Relaxed structures: BiTeS2O

Films of BiTeS2O were cut with (100) or (101) faces. Each has the bulk's composition, and bare surfaces. Indices refer to the conventional cell of the ordered crystal (P4/nmm). The in-plane lattice was held at the bulk's, and all atoms relaxed.

BiTeS2O (P4/nmm), relaxed in PBEsol:
{"group": "P4/nmm", "origin": 2, "cell": {"a": 3.937, "c": 13.104}, "sites": [["Bi", "2c", 0.25, 0.25, 0.9038], ["O", "2a", 0.25, 0.75, 0], ["S", "2c", 0.25, 0.25, 0.1958], ["S", "2c", 0.25, 0.25, 0.6087], ["Te", "2c", 0.25, 0.25, 0.3808]]}

BiTeS2O (P4/nmm), relaxed in r2SCAN+rVV10:
{"group": "P4/nmm", "origin": 2, "cell": {"a": 3.952, "c": 13.181}, "sites": [["Bi", "2c", 0.25, 0.25, 0.9051], ["O", "2a", 0.25, 0.75, 0], ["S", "2c", 0.25, 0.25, 0.1953], ["S", "2c", 0.25, 0.25, 0.6121], ["Te", "2c", 0.25, 0.25, 0.3779]]}

The (100) surface of BiTeS2O (P4/nmm), 11.8 Å film, relaxed in r2SCAN:
30
Lattice="3.9651 0 0 0 13.2934 0 0 0 22.8435" pbc="T T F"
S 0 2.342 6.371
Te 0 4.731 6.448
O 1.983 12.964 6.542
S 0 7.891 6.664
Bi 0 11.833 6.753
Bi 1.983 1.179 8.118
Te 1.983 8.06 8.359
S 1.983 10.492 8.395
O 0 13.123 8.419
S 1.983 4.969 8.495
S 0 8.044 10.312
S 0 2.568 10.385
Te 0 4.979 10.363
O 1.983 13.229 10.472
Bi 0 12.019 10.631
Bi 1.983 1.275 12.213
O 0 0.065 12.372
S 1.983 5.25 12.531
Te 1.983 8.315 12.48
S 1.983 10.725 12.459
S 0 8.325 14.348
O 1.983 0.171 14.424
S 0 2.802 14.448
Te 0 5.233 14.484
Bi 0 12.115 14.725
Bi 1.983 1.461 16.091
S 1.983 5.403 16.18
O 0 0.329 16.302
Te 1.983 8.562 16.395
S 1.983 10.952 16.472

The (100) surface of BiTeS2O (P4/nmm), 11.8 Å film, relaxed in PBEsol:
30
Lattice="3.9374 0 0 0 13.1044 0 0 0 22.8435" pbc="T T F"
S 0 2.329 6.426
Te 0 4.728 6.499
O 1.969 12.787 6.551
S 0 7.727 6.731
Bi 0 11.652 6.789
Bi 1.969 1.189 8.181
Te 1.969 7.906 8.433
S 1.969 4.928 8.491
S 1.969 10.353 8.464
O 0 12.943 8.463
S 0 2.515 10.36
Te 0 4.944 10.365
S 0 7.912 10.373
O 1.969 13.045 10.458
Bi 0 11.818 10.627
Bi 1.969 1.287 12.217
O 0 0.059 12.386
S 1.969 5.192 12.47
Te 1.969 8.161 12.478
S 1.969 10.589 12.484
O 1.969 0.162 14.381
S 0 2.751 14.38
Te 0 5.198 14.411
S 0 8.176 14.353
Bi 0 11.915 14.663
Bi 1.969 1.453 16.054
S 1.969 5.378 16.112
O 0 0.318 16.292
Te 1.969 8.376 16.344
S 1.969 10.776 16.417

The (100) surface of BiTeS2O (P4/nmm), 11.8 Å film, relaxed in r2SCAN+rVV10:
30
Lattice="3.9518 0 0 0 13.1822 0 0 0 22.8435" pbc="T T F"
S 0 2.317 6.378
Te 0 4.7 6.445
O 1.976 12.86 6.565
S 0 7.856 6.683
Bi 0 11.731 6.775
Bi 1.976 1.182 8.156
Te 1.976 7.994 8.384
S 1.976 10.422 8.444
O 0 13.02 8.444
S 1.976 4.931 8.486
S 0 7.988 10.335
S 0 2.538 10.37
Te 0 4.951 10.355
O 1.976 13.12 10.467
Bi 0 11.905 10.629
Bi 1.976 1.277 12.214
O 0 0.062 12.377
S 1.976 5.194 12.509
Te 1.976 8.232 12.488
S 1.976 10.644 12.473
O 1.976 0.162 14.399
S 0 2.76 14.4
S 0 8.251 14.358
Te 0 5.188 14.46
Bi 0 12 14.687
Bi 1.976 1.451 16.069
S 1.976 5.327 16.161
O 0 0.322 16.278
Te 1.976 8.482 16.399
S 1.976 10.865 16.466

The (101) surface of BiTeS2O (P4/nmm), 11.3 Å film, relaxed in r2SCAN:
30
Lattice="13.8722 0 0 0 3.9651 0 0 0 23.2466" pbc="T T F"
S 4.378 0 6.756
Bi 11.318 1.983 6.807
O 12.51 0 6.966
Te 6.998 0 7.192
S 1.295 1.983 7.499
S 9.54 0 7.844
Te 3.491 1.983 8.349
O 12.123 1.983 8.787
Bi 13.432 0 8.908
S 6.613 1.983 9.214
S 3.153 0 10.219
Bi 10.355 1.983 10.428
O 11.549 0 10.701
Te 6.28 0 11.016
S 0.179 1.983 11.441
S 8.523 0 11.805
Te 2.422 1.983 12.231
O 11.026 1.983 12.546
Bi 12.22 0 12.819
S 5.55 1.983 13.028
S 2.089 0 14.032
Bi 9.143 1.983 14.338
O 10.452 0 14.459
Te 5.211 0 14.897
S 13.035 1.983 15.403
S 7.407 0 15.748
Te 1.704 1.983 16.054
O 10.065 1.983 16.28
Bi 11.256 0 16.44
S 4.325 1.983 16.49

The (101) surface of BiTeS2O (P4/nmm), 11.3 Å film, relaxed in PBEsol:
30
Lattice="13.6831 0 0 0 3.9374 0 0 0 23.2466" pbc="T T F"
S 4.327 0 6.813
Bi 11.237 1.969 6.839
O 12.408 0 6.991
Te 6.967 0 7.249
S 1.286 1.969 7.579
S 9.447 0 7.914
Te 3.509 1.969 8.395
O 11.989 1.969 8.832
Bi 13.31 0 9.001
S 6.524 1.969 9.213
S 3.157 0 10.283
Bi 10.195 1.969 10.418
O 11.409 0 10.695
Te 6.133 0 11.01
S 0.181 1.969 11.434
S 8.403 0 11.813
Te 2.451 1.969 12.237
O 10.859 1.969 12.551
Bi 12.072 0 12.829
S 5.427 1.969 12.963
S 2.06 0 14.033
Bi 8.957 1.969 14.246
O 10.278 0 14.414
Te 5.075 0 14.852
S 12.821 1.969 15.333
S 7.298 0 15.668
Te 1.617 1.969 15.998
O 9.859 1.969 16.256
Bi 11.03 0 16.407
S 4.257 1.969 16.434

The (101) surface of BiTeS2O (P4/nmm), 11.3 Å film, relaxed in r2SCAN+rVV10:
30
Lattice="13.7618 0 0 0 3.9518 0 0 0 23.2466" pbc="T T F"
S 4.34 0 6.765
Bi 11.272 1.976 6.827
O 12.444 0 6.996
Te 6.99 0 7.199
S 1.288 1.976 7.52
S 9.486 0 7.885
Te 3.489 1.976 8.355
O 12.045 1.976 8.813
Bi 13.359 0 8.958
S 6.574 1.976 9.218
S 3.135 0 10.235
Bi 10.268 1.976 10.423
O 11.466 0 10.7
Te 6.207 0 11.012
S 0.181 1.976 11.437
S 8.452 0 11.81
Te 2.427 1.976 12.234
O 10.93 1.976 12.546
Bi 12.127 0 12.824
S 5.498 1.976 13.012
S 2.059 0 14.028
Bi 9.036 1.976 14.288
O 10.35 0 14.434
Te 5.144 0 14.892
S 12.909 1.976 15.362
S 7.346 0 15.727
Te 1.644 1.976 16.048
O 9.951 1.976 16.251
Bi 11.123 0 16.42
S 4.293 1.976 16.481
